Monoclinic NiAl2S4 from first principles

NiAl2S4 was built from NiCr2S4 (C2/m) by replacing Cr by Al.

How was it computed?
PBEsol: plane-wave DFT (our DFT code), gave the structure
PET-OMat-S: machine-learned potential, relaxed for itself

Computing times, on virtual CPUs of a shared AMD EPYC server
Method | k-points | One run
PBEsol (our DFT code) | 11×7×11 | 54 s on 1 CPU
r2SCAN (VASP) | 11×7×11 | not given
HSE06 (our DFT code) | 9×6×9 | 55 s on 6 CPUs
HSE06 (VASP) | 6×4×6 | not given
PET-OMat-S | n/a | under 1 s on 1 CPU
PBEsol+DMFT (w2dynamics) | 10×6×10 | not given
One run is the wall time to compute the 7-atom cell from scratch, at fixed geometry with those k-points, plus any analysis of its bands, orbitals and charges, which differs between methods. DMFT's k-points and times are for primitive cells, which can have fewer atoms, and one run covers its bands and all the iterations of its loop.

The properties listed below are for a state without spin. A further run found that under PBEsol a magnetic state lies lower, so the missing moment comes from the set-up and isn't that functional's prediction. Bulk NiAl2S4 was computed without spin, since parallel spins gain little or nothing in it. At its relaxed geometry under PBEsol, an antiparallel start keeps its moments and ends about 95 meV per magnetic atom lower, so the moment, gap and stability given are not the ground state's. The formation energy's elemental references include the S8 molecule. The density of states is a broadened average over interpolated bands, and can be 20% or more from the value at the Fermi level itself.

Where are the atoms?
data_NiAl2S4
_symmetry_space_group_name_H-M 'C2/m'
_symmetry_Int_Tables_number 12
_cell_length_a 12.196
_cell_length_b 3.493
_cell_length_c 5.875
_cell_angle_alpha 90
_cell_angle_beta 117.94
_cell_angle_gamma 90
loop_
_atom_site_label
_atom_site_fract_x
_atom_site_fract_y
_atom_site_fract_z
S1 0.1157 0 0.4344
S2 0.3643 0 0.0149
Al1 0.269 0 0.2889
Ni1 0 0 0

What does the calculation predict?
Formation energy (eV/atom): PBEsol gives −0.825, PET-OMat-S gives −0.772
Volume per atom (Å³): PBEsol gives 15.79, PET-OMat-S gives 16.75
Bulk modulus (GPa): PET-OMat-S gives 79
Density of states at E_F (states/eV per atom): PBEsol gives 0.45

It has no band gap in PBEsol, and the states at the Fermi level are mainly Ni d and S p. Dynamical mean-field theory (PBEsol+DMFT in w2dynamics; U = 8.5 eV and J = 0.93 eV on Ni d; a static U of 3 eV on S p) describes the paramagnet at 600 K. Such results depend on U and J, and some true Mott insulators stay metals. The paramagnet is a bad metal, in which d electrons of Ni scatter too strongly to form quasiparticles, so it has no mass enhancement. It has unscreened d moments of up to 0.9 μB.

What is known of its stability?
At 0 K, PET-OMat-S finds no imaginary vibration in a supercell of 56 atoms.